Crystal record: Ba2Ni3Sb2O2 (I4/mmm)

Ba2Ni3Sb2O2 was built from Ba2Mn3Sb2O2 (I4/mmm) by replacing Mn by Ni.

PBEsol: plane-wave DFT (VASP), gave the structure
HSE06: hybrid DFT (VASP), at the PBEsol geometry
PET-OMat-S: machine-learned potential, relaxed for itself
rMS-RPBEl: meta-GGA DFT (VASP), at the PBEsol geometry

Computing times, on virtual CPUs of a shared Intel Xeon server
Method | k-points | One run
PBEsol (VASP) | 7×7×7 | not given
rMS-RPBEl (VASP) | 7×7×7 | not given
HSE06 (VASP) | 4×4×4 | not given
PET-OMat-S | n/a | under 1 s on 1 CPU
PBEsol+DMFT (w2dynamics) | 8×8×8 | 19 min on 8 CPUs
One run is the wall time to compute the 9-atom cell from scratch, at fixed geometry with those k-points, plus any analysis of its bands, orbitals and charges, which differs between methods. DMFT's k-points and times are for primitive cells, which can have fewer atoms, and one run covers its bands and all the iterations of its loop.

rMS-RPBEl is a regularised meta-GGA “made simple”, meant for molecules on metals. The density of states is a broadened average over interpolated bands, and can be 20% or more from the value at the Fermi level itself. The spins were started parallel, and another order may lie lower.

Formation energy (eV/atom): PBEsol gives −1.100
Spin moment per atom (μB): PBEsol gives 0.07, HSE06 gives 0.01, rMS-RPBEl gives 0.10
Volume per atom (Å³): PBEsol gives 19.10, PET-OMat-S gives 20.08
Density of states at E_F (states/eV per atom): PBEsol gives 0.65, rMS-RPBEl gives 0.50

It has no band gap in PBEsol. With 10×10×10 k-points in place of 7×7×7, PBEsol gives a spin moment per atom of 0.04 μB. Dynamical mean-field theory (PBEsol+DMFT in w2dynamics; U = 8.9 eV and J = 0.93 eV on Ni d; a static U of 8 eV on O p and 2 eV on Sb p) describes the paramagnet at 600 K. Such results depend on U and J, and some true Mott insulators stay metals. The paramagnet is a metal whose quasiparticles are damped, so its mass enhancement is rough. It has a mass enhancement of 2.6 and unscreened d moments of up to 0.8 μB.

At 0 K, PET-OMat-S finds a vibration that is very soft or unstable.

The crystal is tetragonal (I4/mmm). Its primitive cell in extended XYZ format, in Å:
9
Lattice="0 -4.0539 0 -4.0539 0 0 2.027 -2.027 -10.4581" pbc="T T T"
O 0 -2.027 0
O -2.027 0 0
Ni 0 0 0
Ni -2.027 -4.054 -5.229
Ni 0 -2.027 -5.229
Sb -2.027 -2.027 -6.635
Sb 0 -4.054 -3.823
Ba -2.027 -2.027 -1.708
Ba 0 -4.054 -8.75